Relaxed structures: Ga4PAs3

One point defect at a time was put into Ga4PAs3: P vacancy; P-on-Ga antisite (next to 2 As and 2 P). The perfect cell has 32 atoms. Its lattice was held, and the atoms relaxed.

A neutral P vacancy in Ga4PAs3 (Amm2), 32-atom cell, spin-polarized, relaxed in r2SCAN (VASP):
{"group": "Cmm2", "cell": {"a": 7.935, "b": 15.874, "c": 11.222}, "sites": [["As", "2a", 0, 0, 0.3708], ["As", "2b", 0, 0.5, 0.3753], ["As", "4e", 0, 0.2609, 0.8696], ["As", "8f", 0.2472, 0.3769, 0.6273], ["As", "8f", 0.25, 0.1263, 0.1234], ["Ga", "4c", 0.25, 0.25, 0.4997], ["Ga", "4c", 0.25, 0.25, 0.9945], ["Ga", "4d", 0.2364, 0, 0.9982], ["Ga", "4d", 0.2456, 0, 0.4989], ["Ga", "4e", 0, 0.1272, 0.7503], ["Ga", "4e", 0, 0.1284, 0.2518], ["Ga", "4e", 0, 0.3723, 0.2527], ["Ga", "4e", 0, 0.4035, 0.7587], ["P", "2a", 0, 0, 0.8712], ["P", "4e", 0, 0.2499, 0.3779]]}

A neutral P vacancy in Ga4PAs3 (Amm2), 32-atom cell, spin-polarized, relaxed in PBEsol (VASP):
{"group": "Cmm2", "cell": {"a": 7.926, "b": 15.853, "c": 11.202}, "sites": [["As", "2a", 0, 0, 0.3734], ["As", "2b", 0, 0.5, 0.3755], ["As", "4e", 0, 0.2566, 0.8728], ["As", "8f", 0.244, 0.3764, 0.6291], ["As", "8f", 0.248, 0.3761, 0.1217], ["Ga", "4c", 0.25, 0.25, 0.4985], ["Ga", "4c", 0.25, 0.25, 0.9984], ["Ga", "4d", 0.248, 0, 0.5008], ["Ga", "4d", 0.2485, 0.5, 0.986], ["Ga", "4e", 0, 0.1253, 0.7493], ["Ga", "4e", 0, 0.1265, 0.2495], ["Ga", "4e", 0, 0.3721, 0.2526], ["Ga", "4e", 0, 0.3968, 0.7671], ["P", "2a", 0, 0, 0.8706], ["P", "4e", 0, 0.2487, 0.3762]]}

A neutral P-on-Ga antisite (next to 2 As and 2 P) in Ga4PAs3 (Amm2), 32-atom cell, relaxed in r2SCAN (VASP):
{"group": "Cmm2", "cell": {"a": 7.935, "b": 15.874, "c": 11.222}, "sites": [["As", "4c", 0.25, 0.25, 0.8745], ["As", "4d", 0.25, 0, 0.3753], ["As", "4e", 0, 0.1248, 0.626], ["As", "4e", 0, 0.1259, 0.1282], ["As", "4e", 0, 0.3741, 0.6235], ["As", "4e", 0, 0.3747, 0.1247], ["Ga", "2a", 0, 0, 0.501], ["Ga", "2b", 0, 0.5, 0.5006], ["Ga", "2b", 0, 0.5, 0.996], ["Ga", "4e", 0, 0.2491, 0.4954], ["Ga", "4e", 0, 0.2494, 0.9996], ["Ga", "8f", 0.2478, 0.3723, 0.2535], ["Ga", "8f", 0.2481, 0.3775, 0.7515], ["P", "2a", 0, 0, 0.9926], ["P", "4c", 0.25, 0.25, 0.3759], ["P", "4d", 0.24, 0.5, 0.8718]]}

A neutral P-on-Ga antisite (next to 2 As and 2 P) in Ga4PAs3 (Amm2), 32-atom cell, relaxed in PBEsol (VASP):
{"group": "Cmm2", "cell": {"a": 7.926, "b": 15.853, "c": 11.202}, "sites": [["As", "4c", 0.25, 0.25, 0.8743], ["As", "4d", 0.25, 0, 0.3751], ["As", "4e", 0, 0.1249, 0.626], ["As", "4e", 0, 0.1251, 0.1275], ["As", "4e", 0, 0.3743, 0.6238], ["As", "4e", 0, 0.3745, 0.1246], ["Ga", "2a", 0, 0, 0.5008], ["Ga", "2b", 0, 0.5, 0.5006], ["Ga", "2b", 0, 0.5, 0.996], ["Ga", "4e", 0, 0.2492, 0.9994], ["Ga", "4e", 0, 0.2492, 0.4953], ["Ga", "8f", 0.2479, 0.3722, 0.2535], ["Ga", "8f", 0.2485, 0.3777, 0.7518], ["P", "2a", 0, 0, 0.992], ["P", "4c", 0.25, 0.25, 0.3759], ["P", "4d", 0.2414, 0.5, 0.8727]]}
